Crystal record: TiWRu3Al3 (P4mm)

TiWRu3Al3 was built from TiWPt3Al3 (P4mm; itself made from TiMoAl6 by substitution) by replacing Pt by Ru.

Method
We optimised the atoms and lattice with plane-wave r2SCAN in our DFT code, keeping the symmetry. For comparison we relaxed it with PBEsol (our DFT code).

Computing times, on virtual CPUs of a shared AMD EPYC server
Method | k-points | One run
r2SCAN (our DFT code) | 10×10×5 | 88 s on 1 CPU
PBEsol (our DFT code) | 10×10×5 | 60 s on 1 CPU
rSCAN (VASP) | 10×10×5 | not given
SCAN+rVV10 (VASP) | 10×10×5 | not given
PBEsol+DMFT (w2dynamics) | 10×10×6 | not given
One run is the wall time to compute the 8-atom cell from scratch, at fixed geometry with those k-points, plus any analysis of its bands, orbitals and charges, which differs between methods. DMFT's k-points and times are for primitive cells, which can have fewer atoms, and one run covers its bands and all the iterations of its loop.

The resistivity is only the part that phonons cause in a perfect, ordered crystal, by the Boltzmann equation with harmonic phonons and no thermal expansion. In tests, half of 74 compounds measured 1.1 to 2 times r2SCAN's value, or 1.2 to 2.1 times PBEsol's, in part from their defects. A quarter measured more, carbides often several times as much, and a few about a third less than was computed. Spin-orbit coupling is left out, and can matter with W: in tests with Ta, W, Re, Ir and Pt, leaving it out put the resistivity 4 to 36% low. With a mean free path under about 3 nm a real metal's resistivity begins to saturate. That is left out, and may be why PBEsol puts titanium's and vanadium's about 25% high. Vanadium's is 60% high in r2SCAN, which makes its coupling too strong. The mean over directions is the inverse of the mean conductivity, and is near a polycrystal's value.

Structure
data_TiWRu3Al3
_symmetry_space_group_name_H-M 'P4mm'
_symmetry_Int_Tables_number 99
_cell_length_a 4.048
_cell_length_b 4.048
_cell_length_c 7.126
_cell_angle_alpha 90
_cell_angle_beta 90
_cell_angle_gamma 90
loop_
_atom_site_label
_atom_site_fract_x
_atom_site_fract_y
_atom_site_fract_z
Al1 0.5 0.5 0.0236
Al2 0 0.5 0.7413
Ti1 0.5 0.5 0.4607
W1 0 0 0.0055
Ru1 0 0 0.5296
Ru2 0 0.5 0.249

Properties
Property | r2SCAN | PBEsol
Formation energy (eV/atom) | −0.300 | −0.254
Volume per atom (Å³) | 14.59 | 14.43
Resistivity from phonons at 300 K (mean over directions), in μΩ cm | 67.2 | 59.0
Bulk modulus (GPa) | n/a | 191

It has no band gap in r2SCAN, and the states at the Fermi level are mainly Ru d and W d. Dynamical mean-field theory (PBEsol+DMFT in w2dynamics; U = 4.7 eV and J = 0.62 eV on Ru d; U = 3.7 eV and J = 0.57 eV on Ti d) describes the paramagnet at 600 K. Such results depend on U and J. The paramagnet is a Fermi liquid. It has a mass enhancement of 1.1 and no large unscreened d moment.

Stability
At 0 K, r2SCAN finds no imaginary vibration in a supercell of 144 atoms.